Relaxed structures: Rb2TeO2F4

The outermost plane of Rb on both faces of a (110) film of Rb2TeO2F4 was replaced by K, Cs or Tl. The film has 18 atoms in its cell. They relaxed, at the in-plane lattice that an earlier step gave it.

A (110) film of Rb2TeO2F4, about 10 Å thick ({10-10} on the underlying hexagonal axes), relaxed in PBEsol:
18
Lattice="4.9183 0.0001 0 -0.245 6.0219 0 0 0 21.5236" pbc="T T F"
F 0.782 3.144 6.541
Rb 1.42 0.171 6.718
F 3.358 4.326 7.256
O 3.729 1.596 7.432
Te 4.561 3.052 8.119
O 0.513 4.451 8.889
F 0.863 1.792 9.046
F 3.433 2.968 9.742
Rb 3.085 5.989 9.933
Rb 1.098 3.203 11.59
F 0.995 0.202 11.782
F 3.565 1.378 12.478
O 3.671 4.742 12.635
Te 4.786 0.119 13.405
O 0.699 1.575 14.092
F 0.825 4.866 14.268
Rb 3.008 3 14.805
F 3.646 0.026 14.983

A (110) film of Rb2TeO2F4, about 10 Å thick ({10-10} on the underlying hexagonal axes), relaxed in r2SCAN:
18
Lattice="4.9183 0.0001 0 -0.245 6.0219 0 0 0 21.5236" pbc="T T F"
F 0.828 3.15 6.574
Rb 1.45 0.164 6.698
F 3.415 4.334 7.275
O 3.762 1.623 7.429
Te 4.599 3.056 8.133
O 0.552 4.439 8.906
F 0.882 1.792 9.049
F 3.464 2.969 9.731
Rb 3.036 5.988 9.914
Rb 1.147 3.204 11.609
F 0.965 0.201 11.792
F 3.546 1.378 12.475
O 3.631 4.753 12.618
Te 4.748 0.115 13.391
O 0.666 1.547 14.095
F 0.768 4.858 14.249
Rb 2.978 3.006 14.825
F 3.6 0.02 14.949

A (110) film of Rb2TeO2F4, about 10 Å thick ({10-10} on the underlying hexagonal axes), with K for the outermost Rb, relaxed in PBEsol:
18
Lattice="4.9183 0.0001 0 -0.245 6.0219 0 0 0 21.4454" pbc="T T F"
F 0.756 3.12 6.482
K 1.458 0.217 6.857
F 3.312 4.296 7.225
O 3.73 1.569 7.427
Te 4.554 3.053 8.064
O 0.505 4.472 8.803
F 0.894 1.818 8.986
F 3.468 2.975 9.723
Rb 3.12 5.985 9.921
Rb 1.064 3.207 11.524
F 0.96 0.196 11.722
F 3.535 1.352 12.46
O 3.679 4.72 12.642
Te 4.793 0.118 13.382
O 0.698 1.602 14.019
F 0.872 4.896 14.22
K 2.97 2.953 14.588
F 3.672 0.05 14.964

A (110) film of Rb2TeO2F4, about 10 Å thick ({10-10} on the underlying hexagonal axes), with K for the outermost Rb, relaxed in r2SCAN:
18
Lattice="4.9183 0.0001 0 -0.245 6.0219 0 0 0 21.4454" pbc="T T F"
F 0.752 3.142 6.506
K 1.463 0.191 6.847
F 3.318 4.297 7.263
O 3.731 1.588 7.42
Te 4.557 3.05 8.077
O 0.507 4.454 8.824
F 0.887 1.813 8.977
F 3.473 2.956 9.718
Rb 3.062 5.983 9.911
Rb 1.121 3.209 11.534
F 0.955 0.214 11.727
F 3.541 1.357 12.469
O 3.676 4.738 12.622
Te 4.79 0.12 13.368
O 0.698 1.582 14.025
F 0.865 4.895 14.182
K 2.965 2.979 14.598
F 3.676 0.028 14.939

A (110) film of Rb2TeO2F4, about 10 Å thick ({10-10} on the underlying hexagonal axes), with Cs for the outermost Rb, relaxed in PBEsol:
18
Lattice="4.9183 0.0001 0 -0.245 6.0219 0 0 0 21.4454" pbc="T T F"
Cs 1.481 0.159 6.435
F 0.866 3.142 6.507
F 3.459 4.333 7.218
O 3.801 1.615 7.396
Te 4.648 3.054 8.1
O 0.604 4.452 8.862
F 0.937 1.789 9.022
F 3.509 2.977 9.71
Rb 3.06 5.983 9.849
Rb 1.123 3.209 11.597
F 0.919 0.193 11.736
F 3.491 1.381 12.424
O 3.579 4.74 12.584
Te 4.699 0.116 13.345
O 0.627 1.555 14.05
F 0.724 4.859 14.227
F 3.563 0.028 14.938
Cs 2.947 3.011 15.01

A (110) film of Rb2TeO2F4, about 10 Å thick ({10-10} on the underlying hexagonal axes), with Cs for the outermost Rb, relaxed in r2SCAN:
18
Lattice="4.9183 0.0001 0 -0.245 6.0219 0 0 0 21.4454" pbc="T T F"
Cs 1.478 0.149 6.392
F 0.869 3.137 6.538
F 3.473 4.329 7.236
O 3.796 1.635 7.397
Te 4.647 3.052 8.113
O 0.605 4.436 8.873
F 0.919 1.785 9.024
F 3.505 2.975 9.701
Rb 3.014 5.986 9.841
Rb 1.169 3.206 11.605
F 0.923 0.195 11.744
F 3.509 1.385 12.421
O 3.578 4.756 12.572
Te 4.699 0.118 13.332
O 0.632 1.536 14.048
F 0.71 4.863 14.21
F 3.559 0.033 14.907
Cs 2.95 3.021 15.053

A (110) film of Rb2TeO2F4, about 10 Å thick ({10-10} on the underlying hexagonal axes), with Tl for the outermost Rb, relaxed in PBEsol:
18
Lattice="4.9183 0.0001 0 -0.245 6.0219 0 0 0 21.4454" pbc="T T F"
F 0.671 3.274 6.393
Tl 1.232 0.188 6.663
F 3.198 4.113 7.387
O 3.982 1.484 7.53
Te 4.67 3.082 8.081
O 0.502 4.632 8.708
F 1.223 2.052 8.899
F 3.753 2.916 9.825
Rb 2.991 5.97 9.827
F 0.675 0.254 11.62
Rb 1.192 3.223 11.618
F 3.205 1.118 12.547
O 3.681 4.56 12.737
Te 4.677 0.088 13.364
O 0.446 1.686 13.915
F 0.985 5.079 14.058
Tl 3.196 2.982 14.782
F 3.512 5.918 15.052

A (110) film of Rb2TeO2F4, about 10 Å thick ({10-10} on the underlying hexagonal axes), with Tl for the outermost Rb, relaxed in r2SCAN:
18
Lattice="4.9183 0.0001 0 -0.245 6.0219 0 0 0 21.4454" pbc="T T F"
F 0.651 3.257 6.424
Tl 1.253 0.169 6.652
F 3.187 4.098 7.412
O 3.957 1.485 7.544
Te 4.648 3.067 8.098
O 0.485 4.603 8.721
F 1.194 2.037 8.9
F 3.735 2.901 9.829
Rb 2.953 5.962 9.849
F 0.694 0.269 11.617
Rb 1.23 3.23 11.596
F 3.235 1.133 12.545
O 3.698 4.589 12.724
Te 4.698 0.104 13.348
O 0.471 1.685 13.901
F 0.996 5.094 14.034
Tl 3.175 3.001 14.793
F 3.532 5.935 15.021
